Relaxed structures: In3Ga2P3As2

In In3Ga2P3As2, a fraction x of the Ga atoms was replaced by Al. Every composition used one cell of 10 atoms with 2 of these sites, and the atoms and the lattice relaxed.

In3Al2P3As2 (Cm), relaxed in PBE (VASP):
{"group": "Cm", "cell": {"a": 13.732, "b": 4.141, "c": 10.169, "beta": 119.59}, "sites": [["Al", "2a", 0.0027, 0, 0.9999], ["Al", "2a", 0.1006, 0.5, 0.3923], ["As", "2a", 0.0057, 0, 0.2473], ["As", "2a", 0.0987, 0.5, 0.6341], ["In", "2a", 0.2064, 0, 0.8043], ["In", "2a", 0.2958, 0.5, 0.2005], ["In", "2a", 0.3954, 0, 0.6046], ["P", "2a", 0.1905, 0, 0.0462], ["P", "2a", 0.2904, 0.5, 0.4504], ["P", "2a", 0.4139, 0, 0.8703]]}
